Relaxed structures: CaCuO2

In CaCuO2, every Cu atom was replaced by Fe, Co or Cd. Each began in the structure of CaCuO2, and the atoms and the lattice relaxed within its symmetry.

CaFeO2 (P4/mmm), spin-polarized, unstable to distortion according to a learned potential, relaxed in PBE (Quantum ESPRESSO):
{"group": "P4/mmm", "cell": {"a": 3.849, "c": 3.216}, "sites": [["Ca", "1d", 0.5, 0.5, 0.5], ["Fe", "1a", 0, 0, 0], ["O", "2f", 0, 0.5, 0]]}

CaCoO2 (P4/mmm), spin-polarized, relaxed in PBE (Quantum ESPRESSO):
{"group": "P4/mmm", "cell": {"a": 3.809, "c": 3.23}, "sites": [["Ca", "1d", 0.5, 0.5, 0.5], ["Co", "1a", 0, 0, 0], ["O", "2f", 0, 0.5, 0]]}

CaCdO2 (P4/mmm), unstable to distortion according to a learned potential, relaxed in PBE (Quantum ESPRESSO):
{"group": "P4/mmm", "cell": {"a": 4.313, "c": 3.217}, "sites": [["Ca", "1d", 0.5, 0.5, 0.5], ["Cd", "1a", 0, 0, 0], ["O", "2f", 0, 0.5, 0]]}

CaFeO2 (P4/mmm), held on the lattice of CaCuO2, spin-polarized, relaxed in PBE (Quantum ESPRESSO):
{"group": "P4/mmm", "cell": {"a": 3.877, "c": 3.203}, "sites": [["Ca", "1d", 0.5, 0.5, 0.5], ["Fe", "1a", 0, 0, 0], ["O", "2f", 0, 0.5, 0]]}
